WTaGe2Si2 (P4mm)

WTaGe2Si2 was derived from WMoGe2Si2 (P4mm; itself made from WMoSi4 by substitution) by replacing Mo by Ta.

We optimised the atoms and lattice with plane-wave r2SCAN in VASP, keeping the symmetry. For comparison we relaxed it with PBEsol (VASP) and the machine-learned potential MACE-MPA-0.

Computing times, on virtual CPUs of a shared server
Method | k-points | One run
r2SCAN (VASP) | 12×12×5 | not given
r2SCAN (GPAW) | 12×12×5 | 3.4 min on 6 CPUs
PBEsol (VASP) | 12×12×5 | not given
LAK (VASP) | 12×12×5 | not given
MACE-MPA-0 | n/a | under 1 s on 1 CPU
One run is the wall time to compute the 6-atom cell from scratch, at fixed geometry with those k-points, plus any analysis of its bands, orbitals and charges, which differs between methods.

The density of states is a broadened average over interpolated bands, and can be 20% or more from the value at the Fermi level itself.

data_WTaGe2Si2
_symmetry_space_group_name_H-M 'P4mm'
_symmetry_Int_Tables_number 99
_cell_length_a 3.294
_cell_length_b 3.294
_cell_length_c 8.152
_cell_angle_alpha 90
_cell_angle_beta 90
_cell_angle_gamma 90
loop_
_atom_site_label
_atom_site_fract_x
_atom_site_fract_y
_atom_site_fract_z
Si1 0 0 0.66
Si2 0.5 0.5 0.1665
Ge1 0.5 0.5 0.831
Ge2 0 0 0.3364
Ta1 0 0 0.003
W1 0.5 0.5 0.503

At 0 K, MACE-MPA-0 finds no imaginary vibration in a supercell of 24 atoms.

Property | Method and value
Formation energy (eV/atom) | r2SCAN gives −0.151, PBEsol gives −0.295, MACE-MPA-0 gives −0.199
Volume per atom (Å³) | r2SCAN gives 14.74, PBEsol gives 14.62, MACE-MPA-0 gives 14.85
Bulk modulus (GPa) | MACE-MPA-0 gives 175
Density of states at E_F (states/eV per atom) | r2SCAN gives 0.22, PBEsol gives 0.24

It has no band gap in r2SCAN, and the states at the Fermi level are mainly W d and Ta d.